Orthorhombic EuOs2Si2 from first principles

The starting structure is that of TbIr2B2 (Fddd), with Tb replaced by Eu, B replaced by Si, and Ir replaced by Os.

VASP relaxed the atoms and the lattice in PBE+U, with PBE PAW potentials (Si, Eu, Os), a 520 eV cutoff, Gaussian smearing of 0.1 eV, U = 6 eV on Eu f and 6×6×6 k-points along the computed cell's own vectors. The spins are collinear and spin–orbit coupling is left out, so no moment has an orbital part. An atom's moment is the part within a sphere round it, so the atoms' moments needn't add up to the cell's. In a test, a search of spin orders like the one below ended with antiparallel spins for three in four known antiferromagnets, and with parallel ones for seven in eight ferromagnets.

Computing times, on virtual CPUs of a shared Intel Xeon server
Method | k-points | Work | Runs | Total CPU time
PBE+U (VASP) | 6×6×6 | 1 cell of 10 atoms, relaxed | 6 | 27 h
A total includes any relaxation, mostly from another method's geometry, and further runs for band edges, spin states, other properties or references, whose cells and meshes can differ.

The PBE+U formation energy is against the pure elements, each relaxed by the same method, and has no fitted corrections. In a test on known compounds, such values lay typically 0.05 eV per atom from measured enthalpies, and over 0.18 in one case of ten. It doesn't show whether the crystal is stable against other compounds.

The crystal is orthorhombic (Fddd). Its 10-atom cell in JSON:
{"lattice_angstrom": [[0.0, 5.0942, 6.3399], [3.0253, 0.0, 6.3399], [3.0253, 5.0942, 0.0]], "species": ["Si", "Si", "Si", "Si", "Eu", "Eu", "Os", "Os", "Os", "Os"], "fractional": [[0.1812, 0.8188, 0.1812], [0.0688, 0.4312, 0.0688], [0.8188, 0.1812, 0.8188], [0.4312, 0.0688, 0.4312], [0.5, 0.5, 0.5], [0.75, 0.75, 0.75], [0.8793, 0.8793, 0.1207], [0.1207, 0.1207, 0.8793], [0.3707, 0.3707, 0.1293], [0.1293, 0.1293, 0.3707]]}

Spin moments in μB, in the same order of atoms:
PBE+U: 0.00 0.00 0.00 0.00 6.70 6.70 −0.04 −0.04 −0.04 −0.04

Net spin moment of the 10-atom cell: PBE+U gives 13.97 μB
Formation energy: PBE+U gives −0.514 eV/atom
Volume: PBE+U gives 19.54 Å³ per atom

In PBE+U the state given has parallel spins, and no gap or one of under 0.1 eV. Its spins started with sizes of 7 μB on Eu. The crystal was first relaxed from a start with parallel spins, and two other patterns of signs were then tried at that geometry. The first state is the one given. The nearest other had antiparallel spins that cancel, and lay 3 meV per atom of Eu above it. So small a difference leaves the true order open. The relaxation kept the symmetry of the atoms and their starting spins. Any distortions of under 0.02 Å were then averaged out.